Relaxed structures: Mn2CoGa

In Mn2CoGa, one Mn atom in 16 (next to 4 Co and 4 Mn) was replaced by Fe, Cu or Re. All runs used one cell of 32 atoms, in which the atoms and the lattice relaxed.

Fe substituting for Mn (next to 4 Co and 4 Mn) in Mn2CoGa (F-43m), 1 in 16, spin-polarized, relaxed in PBEsol (doubtful):
{"group": "F-43m", "cell": {"a": 11.32}, "sites": [["Co", "16e", 0.1248, 0.1248, 0.3752], ["Co", "16e", 0.1264, 0.1264, 0.8736], ["Fe", "4d", 0.25, 0.25, 0.75], ["Ga", "4a", 0, 0, 0], ["Ga", "4b", 0, 0, 0.5], ["Ga", "24g", 0.0009, 0.25, 0.25], ["Mn", "4c", 0.25, 0.25, 0.25], ["Mn", "16e", 0.125, 0.125, 0.125], ["Mn", "16e", 0.1254, 0.1254, 0.6254], ["Mn", "24f", 0, 0, 0.2497]]}

Fe substituting for Mn (next to 4 Co and 4 Mn) in Mn2CoGa (F-43m), 1 in 16, spin-polarized, relaxed in r2SCAN (doubtful):
{"group": "F-43m", "cell": {"a": 11.791}, "sites": [["Co", "16e", 0.1249, 0.1249, 0.3751], ["Co", "16e", 0.1279, 0.1279, 0.8721], ["Fe", "4d", 0.25, 0.25, 0.75], ["Ga", "4a", 0, 0, 0], ["Ga", "4b", 0, 0, 0.5], ["Ga", "24g", 0.0024, 0.25, 0.25], ["Mn", "4c", 0.25, 0.25, 0.25], ["Mn", "16e", 0.1242, 0.1242, 0.1242], ["Mn", "16e", 0.1271, 0.1271, 0.6271], ["Mn", "24f", 0, 0, 0.2516]]}

Cu substituting for Mn (next to 4 Co and 4 Mn) in Mn2CoGa (F-43m), 1 in 16, spin-polarized, relaxed in PBEsol (doubtful):
{"group": "F-43m", "cell": {"a": 11.35}, "sites": [["Co", "16e", 0.1247, 0.1247, 0.8753], ["Co", "16e", 0.1252, 0.1252, 0.3748], ["Cu", "4d", 0.25, 0.25, 0.75], ["Ga", "4a", 0, 0, 0], ["Ga", "4b", 0, 0, 0.5], ["Ga", "24g", 0.0002, 0.25, 0.25], ["Mn", "4c", 0.25, 0.25, 0.25], ["Mn", "16e", 0.1239, 0.1239, 0.6239], ["Mn", "16e", 0.1252, 0.1252, 0.1252], ["Mn", "24f", 0, 0, 0.2491]]}

Cu substituting for Mn (next to 4 Co and 4 Mn) in Mn2CoGa (F-43m), 1 in 16, spin-polarized, relaxed in r2SCAN (doubtful):
{"group": "F-43m", "cell": {"a": 11.822}, "sites": [["Co", "16e", 0.125, 0.125, 0.375], ["Co", "16e", 0.1274, 0.1274, 0.8726], ["Cu", "4d", 0.25, 0.25, 0.75], ["Ga", "4a", 0, 0, 0], ["Ga", "4b", 0, 0, 0.5], ["Ga", "24g", 0.0053, 0.25, 0.25], ["Mn", "4c", 0.25, 0.25, 0.25], ["Mn", "16e", 0.1228, 0.1228, 0.1228], ["Mn", "16e", 0.1302, 0.1302, 0.6302], ["Mn", "24f", 0, 0, 0.2545]]}

Re substituting for Mn (next to 4 Co and 4 Mn) in Mn2CoGa (F-43m), 1 in 16, spin-polarized, relaxed in PBEsol (doubtful):
{"group": "F-43m", "cell": {"a": 11.359}, "sites": [["Co", "16e", 0.1237, 0.1237, 0.8763], ["Co", "16e", 0.1248, 0.1248, 0.3752], ["Ga", "4a", 0, 0, 0], ["Ga", "4b", 0, 0, 0.5], ["Ga", "24g", 0.0018, 0.25, 0.25], ["Mn", "4c", 0.25, 0.25, 0.25], ["Mn", "16e", 0.1244, 0.1244, 0.1244], ["Mn", "16e", 0.1246, 0.1246, 0.6246], ["Mn", "24f", 0, 0, 0.2505], ["Re", "4d", 0.25, 0.25, 0.75]]}

Re substituting for Mn (next to 4 Co and 4 Mn) in Mn2CoGa (F-43m), 1 in 16, spin-polarized, relaxed in r2SCAN (doubtful):
{"group": "F-43m", "cell": {"a": 11.846}, "sites": [["Co", "16e", 0.125, 0.125, 0.375], ["Co", "16e", 0.1271, 0.1271, 0.8729], ["Ga", "4a", 0, 0, 0], ["Ga", "4b", 0, 0, 0.5], ["Ga", "24g", 0.0001, 0.25, 0.25], ["Mn", "4c", 0.25, 0.25, 0.25], ["Mn", "16e", 0.1234, 0.1234, 0.6234], ["Mn", "16e", 0.1259, 0.1259, 0.1259], ["Mn", "24f", 0, 0, 0.2486], ["Re", "4d", 0.25, 0.25, 0.75]]}
